Relaxed structures: Ti3CN2

Films of Ti3CN2 with (100) faces were cut to different thicknesses. Each has the bulk's composition, and bare surfaces. Indices refer to the conventional cell of the ordered crystal (P21/m). On the cubic axes of the simpler crystal in which C and N aren't told apart, (100) is of the type {211}. The in-plane lattice was held at the bulk's, and all atoms relaxed.

The (100) surface of Ti3CN2 (P21/m), 5.2 Å film, relaxed in PBE (VASP):
12
Lattice="7.406 0 0 0 3.0225 0 0 0 17.3832" pbc="T T F"
N 1.138 0.756 6.692
Ti 4.886 0.756 6.761
Ti 0.115 2.267 7.335
N 3.798 2.267 7.362
Ti 2.409 0.756 8.104
C 6.142 0.756 8.266
C 1.264 2.267 9.117
Ti 4.997 2.267 9.279
N 3.608 0.756 10.022
Ti 7.291 0.756 10.048
Ti 2.52 2.267 10.623
N 6.268 2.267 10.692

The (100) surface of Ti3CN2 (P21/m), 10.5 Å film, relaxed in PBE (VASP):
24
Lattice="7.406 0 0 0 3.0225 0 0 0 22.6275" pbc="T T F"
N 1.166 0.756 6.692
Ti 4.873 0.756 6.723
Ti 0.126 2.267 7.316
N 3.786 2.267 7.383
Ti 2.415 0.756 8.142
C 6.137 0.756 8.229
C 1.235 2.267 9.101
Ti 4.977 2.267 9.203
Ti 0.008 0.756 9.996
N 3.701 0.756 10.026
Ti 2.454 2.267 10.803
N 6.154 2.267 10.899
N 1.251 0.756 11.729
Ti 4.952 0.756 11.825
N 3.705 2.267 12.601
Ti 7.398 2.267 12.631
Ti 2.429 0.756 13.425
C 6.17 0.756 13.527
C 1.269 2.267 14.399
Ti 4.991 2.267 14.485
N 3.62 0.756 15.245
Ti 7.28 0.756 15.311
Ti 2.533 2.267 15.904
N 6.24 2.267 15.935

The (100) surface of Ti3CN2 (P21/m), 15.7 Å film, relaxed in PBE (VASP):
36
Lattice="7.406 0 0 0 3.0225 0 0 0 27.8718" pbc="T T F"
N 1.159 0.756 6.7
Ti 4.86 0.756 6.726
Ti 0.124 2.267 7.321
N 3.772 2.267 7.376
Ti 2.412 0.756 8.157
C 6.132 0.756 8.225
C 1.232 2.267 9.109
Ti 4.968 2.267 9.198
N 3.682 0.756 10.024
Ti 7.4 0.756 9.984
Ti 2.453 2.267 10.824
N 6.161 2.267 10.892
N 1.26 0.756 11.737
Ti 4.941 0.756 11.782
N 3.707 2.267 12.619
Ti 7.388 2.267 12.621
Ti 2.449 0.756 13.493
C 6.164 0.756 13.506
C 1.242 2.267 14.365
Ti 4.957 2.267 14.378
Ti 0.018 0.756 15.251
N 3.699 0.756 15.253
Ti 2.465 2.267 16.09
N 6.146 2.267 16.135
N 1.244 0.756 16.979
Ti 4.953 0.756 17.048
N 3.724 2.267 17.848
Ti 0.006 2.267 17.888
Ti 2.438 0.756 18.674
C 6.174 0.756 18.763
C 1.274 2.267 19.646
Ti 4.994 2.267 19.715
N 3.634 0.756 20.495
Ti 7.282 0.756 20.551
Ti 2.545 2.267 21.146
N 6.247 2.267 21.172
